Relaxed structures: VNi3

In VNi3, every V atom was replaced by Fe or Nb. Each began in the structure of VNi3, and the atoms and the lattice relaxed within its symmetry.

VNi3 (I4/mmm), relaxed in PW91 (GPAW):
{"group": "I4/mmm", "cell": {"a": 3.53, "c": 7.217}, "sites": [["Ni", "2b", 0, 0, 0.5], ["Ni", "4d", 0, 0.5, 0.25], ["V", "2a", 0, 0, 0]]}

FeNi3 (I4/mmm), spin-polarized, relaxed in PBE (VASP):
{"group": "I4/mmm", "cell": {"a": 3.541, "c": 7.085}, "sites": [["Fe", "2a", 0, 0, 0], ["Ni", "2b", 0, 0, 0.5], ["Ni", "4d", 0, 0.5, 0.25]]}

NbNi3 (I4/mmm), relaxed in PBE (VASP):
{"group": "I4/mmm", "cell": {"a": 3.637, "c": 7.493}, "sites": [["Nb", "2a", 0, 0, 0], ["Ni", "2b", 0, 0, 0.5], ["Ni", "4d", 0, 0.5, 0.25]]}

NbNi3 (I4/mmm), relaxed in PW91 (GPAW):
{"group": "I4/mmm", "cell": {"a": 3.635, "c": 7.487}, "sites": [["Nb", "2a", 0, 0, 0], ["Ni", "2b", 0, 0, 0.5], ["Ni", "4d", 0, 0.5, 0.25]]}

NbNi3 (I4/mmm), held on the lattice of VNi3, spin-polarized, relaxed in PBE (VASP):
{"group": "I4/mmm", "cell": {"a": 3.529, "c": 7.215}, "sites": [["Nb", "2a", 0, 0, 0], ["Ni", "2b", 0, 0, 0.5], ["Ni", "4d", 0, 0.5, 0.25]]}
